Relaxed structures: VMn2Al

In VMn2Al, every V atom was replaced by Nb or Ta. Each began in the structure of VMn2Al, and the atoms and the lattice relaxed within its symmetry.

NbMn2Al (Fm-3m), spin-polarized, relaxed in PBEsol (VASP):
{"group": "Fm-3m", "cell": {"a": 5.928}, "sites": [["Al", "4a", 0, 0, 0], ["Mn", "8c", 0.25, 0.25, 0.25], ["Nb", "4b", 0, 0, 0.5]]}

TaMn2Al (Fm-3m), spin-polarized, relaxed in PBE (GPAW):
{"group": "Fm-3m", "cell": {"a": 6.001}, "sites": [["Al", "4a", 0, 0, 0], ["Mn", "8c", 0.25, 0.25, 0.25], ["Ta", "4b", 0, 0, 0.5]]}

NbMn2Al (Fm-3m), held on the lattice of VMn2Al, spin-polarized, relaxed in PBEsol (VASP):
{"group": "Fm-3m", "cell": {"a": 5.742}, "sites": [["Al", "4a", 0, 0, 0], ["Mn", "8c", 0.25, 0.25, 0.25], ["Nb", "4b", 0, 0, 0.5]]}
